Relaxed structures: CoNi3B2

Biaxial strain was applied to CoNi3B2 in the (100) plane. Positive strain is tensile. Indices refer to the conventional cell of the ordered crystal (C2). On the tetragonal axes of the simpler crystal in which Co and Ni aren't told apart, (100) is of the type {101}. The atoms and the rest of the lattice relaxed, so that the only stress is the imposed one.

CoNi3B2 (C2), -1.2% biaxial strain in the (100) plane, spin-polarized, relaxed in PBE (VASP):
{"group": "C2", "cell": {"a": 6.613, "b": 4.913, "c": 6.454, "beta": 99.03}, "sites": [["B", "2a", 0, 0.3686, 0], ["B", "2b", 0, 0.8824, 0.5], ["B", "4c", 0.2478, 0.3779, 0.2492], ["Co", "4c", 0.0389, 0.2055, 0.7094], ["Ni", "4c", 0.0388, 0.7065, 0.2096], ["Ni", "4c", 0.2082, 0.5434, 0.5426], ["Ni", "4c", 0.2117, 0.0413, 0.0414]]}

CoNi3B2 (C2), -2.4% biaxial strain in the (100) plane, spin-polarized, relaxed in PBE (VASP):
{"group": "C2", "cell": {"a": 6.703, "b": 4.853, "c": 6.376, "beta": 98.98}, "sites": [["B", "2a", 0, 0.3671, 0], ["B", "2b", 0, 0.8807, 0.5], ["B", "4c", 0.2475, 0.3794, 0.249], ["Co", "4c", 0.0379, 0.2059, 0.709], ["Ni", "4c", 0.0374, 0.7068, 0.2089], ["Ni", "4c", 0.2095, 0.5431, 0.5431], ["Ni", "4c", 0.2129, 0.0408, 0.0424]]}

CoNi3B2 (C2), -3.6% biaxial strain in the (100) plane, spin-polarized, relaxed in PBE (VASP):
{"group": "C2", "cell": {"a": 6.802, "b": 4.793, "c": 6.297, "beta": 98.93}, "sites": [["B", "2a", 0, 0.3653, 0], ["B", "2b", 0, 0.8784, 0.5], ["B", "4c", 0.2472, 0.3814, 0.2488], ["Co", "4c", 0.037, 0.2063, 0.7084], ["Ni", "4c", 0.036, 0.7071, 0.2082], ["Ni", "4c", 0.2109, 0.5429, 0.5436], ["Ni", "4c", 0.2141, 0.0404, 0.0435]]}

CoNi3B2 (C2), -3.6% biaxial strain in the (100) plane, other dimensions held, spin-polarized, relaxed in PBE (VASP):
{"group": "C2", "cell": {"a": 6.528, "b": 4.793, "c": 6.297, "beta": 98.78}, "sites": [["B", "2a", 0, 0.3685, 0], ["B", "2b", 0, 0.8805, 0.5], ["B", "4c", 0.2481, 0.3785, 0.2492], ["Co", "4c", 0.039, 0.2066, 0.7087], ["Ni", "4c", 0.0387, 0.7076, 0.2086], ["Ni", "4c", 0.2084, 0.5423, 0.5431], ["Ni", "4c", 0.2118, 0.0405, 0.0424]]}
